Cubic NaPtInPb from first principles

NaPtInPb was built from LiPtInPb (F-43m; itself made from LiPtIn2 by substitution) by replacing Li by Na.

Method
PBEsol: plane-wave DFT (Quantum ESPRESSO), gave the structure
PET-OMat-S: machine-learned potential, relaxed for itself

Computing times, on virtual CPUs of a shared server
Method | k-points | One run
PBEsol (Quantum ESPRESSO) | 10×10×10 | 93 s on 2 CPUs
SCAN (VASP) | 10×10×10 | not given
PET-OMat-S | n/a | under 1 s on 1 CPU
One run is the wall time to compute the 4-atom cell from scratch, at fixed geometry with those k-points, plus any analysis of its bands, orbitals and charges, which differs between methods.

The density of states is a broadened average over interpolated bands, and can be 20% or more from the value at the Fermi level itself. The Fermi velocity is from interpolated bands, which at times puts it 10 to 20% too low.

Structure
The crystal is cubic (F-43m). Its primitive cell in JSON:
{"lattice_angstrom": [[0.0, 3.4365, 3.4365], [3.4365, 0.0, 3.4365], [3.4365, 3.4365, 0.0]], "species": ["Na", "In", "Pt", "Pb"], "fractional": [[0.0, 0.0, 0.0], [0.75, 0.75, 0.75], [0.5, 0.5, 0.5], [0.25, 0.25, 0.25]]}

Stability
At 0 K, PET-OMat-S finds no imaginary vibration in a supercell of 32 atoms.

Properties
Property | PBEsol | PET-OMat-S
Formation energy (eV/atom) | −0.190 | −0.215
Volume per atom (Å³) | 20.29 | 21.39
Bulk modulus (GPa) | n/a | 62
Density of states at E_F (states/eV per atom) | 0.34 | n/a
Mean Fermi velocity (10⁵ m/s) | 8.7 | n/a

It has no band gap in PBEsol.